Computed properties of CSi5N8 (I-4)

This crystal was built from GeSi5N8 (I-4; itself made from Si3N4 by substitution) by replacing Ge by C.

VASP relaxed the cell in PBEsol, with PBE PAW potentials (C, N, Si), a 520 eV cutoff, Gaussian smearing of 0.02 eV. That geometry also served for the hybrid HSE06@PBE (GPAW). A copy was also relaxed with the machine-learned potential PET-MAD-S 1.6.

Computing times, on virtual CPUs of a shared server
Method | k-points | One run
PBEsol (VASP) | 6×6×6 | not given
HSE06@PBE (GPAW) | 3×3×3 | 1.8 min on 2 CPUs
PET-MAD-S 1.6 | n/a | under 1 s on 1 CPU
One run is the wall time to compute the 14-atom cell from scratch, at fixed geometry with those k-points, plus any analysis of its bands, orbitals and charges, which differs between methods.

The HSE06@PBE k-mesh misses a band edge, which was reached by a step of 0.27 eV along the PBEsol bands. The formation energy's elemental references include diamond-cubic C.

data_CSi5N8
_symmetry_space_group_name_H-M 'I-4'
_symmetry_Int_Tables_number 82
_cell_length_a 6.37
_cell_length_b 6.37
_cell_length_c 6.162
_cell_angle_alpha 90
_cell_angle_beta 90
_cell_angle_gamma 90
loop_
_atom_site_label
_atom_site_fract_x
_atom_site_fract_y
_atom_site_fract_z
N1 0.0235 0.2158 0.1626
N2 0.4744 0.1955 0.1078
Si1 0.2465 0.36 0.1189
Si2 0 0 0
C1 0.5 0 0.25

Property | Method and value
Band gap (eV) | PBEsol gives 2.14, HSE06@PBE gives 3.67
Formation energy (eV/atom) | PBEsol gives −0.795, PET-MAD-S 1.6 gives −0.796
Volume per atom (Å³) | PBEsol gives 8.93, PET-MAD-S 1.6 gives 8.87
Bulk modulus (GPa) | PET-MAD-S 1.6 gives 280

In PBEsol the gap is indirect; the valence edge is mainly N p. In GPAW, PBEsol gives a formation energy of −0.715 eV/atom.

At 0 K, PET-MAD-S 1.6 finds no imaginary vibration at the zone centre.